Crystal record: Cs2CuBiBr6 (P4/mmm)

Cs2CuBiBr6 was derived from Cs2CuBiI6 (P4/mmm; itself made from CsPbI3 by substitution) by replacing I by Br.

How was it computed?
VASP relaxed the cell in PBEsol, with PBE PAW potentials (Cu, Br, Cs_sv, Bi_d), a 500 eV cutoff, Gaussian smearing of 0.1 eV. A copy was also relaxed with the machine-learned potential PET-MAD-S 1.6.

Computing times, on virtual CPUs of a shared server
Method | k-points | One run
PBEsol (VASP) | 6×6×3 | 3.4 min on 2 CPUs
PET-MAD-S 1.6 | n/a | under 1 s on 1 CPU
One run is the wall time to compute the 10-atom cell from scratch, at fixed geometry with those k-points, plus any analysis of its bands, orbitals and charges, which differs between methods.

A machine-learned potential finds that this structure, once disturbed, distorts and gains at least 67 meV per atom. The density of states is a broadened average over interpolated bands, and can be 20% or more from the value at the Fermi level itself. The orbitals' densities at the program's own Fermi level add up to more than the PBEsol density of states. Two such values in three are over 10% too low, and some by half. The formation energy's elemental references include the Br2 molecule.

What does the calculation predict?
Formation energy (eV/atom): PBEsol gives −1.157, PET-MAD-S 1.6 gives −1.309
Volume per atom (Å³): PBEsol gives 33.62, PET-MAD-S 1.6 gives 34.84
Bulk modulus (GPa): PET-MAD-S 1.6 gives 26
Density of states at E_F (states/eV per atom): PBEsol gives 0.18

It has no band gap in PBEsol, and the states at the Fermi level are mainly Cu d and Br p. With 7×7×4 k-points in place of 6×6×3, PBEsol gives a density of states at E_F of 0.25 states/eV per atom.

What is known of its stability?
At 0 K, PET-MAD-S 1.6 finds it unstable, with imaginary vibration at the zone centre (down to 91i cm⁻¹).

Where are the atoms?
data_Cs2CuBiBr6
_symmetry_space_group_name_H-M 'P4/mmm'
_symmetry_Int_Tables_number 123
_cell_length_a 5.598
_cell_length_b 5.598
_cell_length_c 10.731
_cell_angle_alpha 90
_cell_angle_beta 90
_cell_angle_gamma 90
loop_
_atom_site_label
_atom_site_fract_x
_atom_site_fract_y
_atom_site_fract_z
Cu1 0 0 0
Br1 0 0.5 0
Br2 0 0 0.2344
Br3 0 0.5 0.5
Cs1 0.5 0.5 0.2115
Bi1 0 0 0.5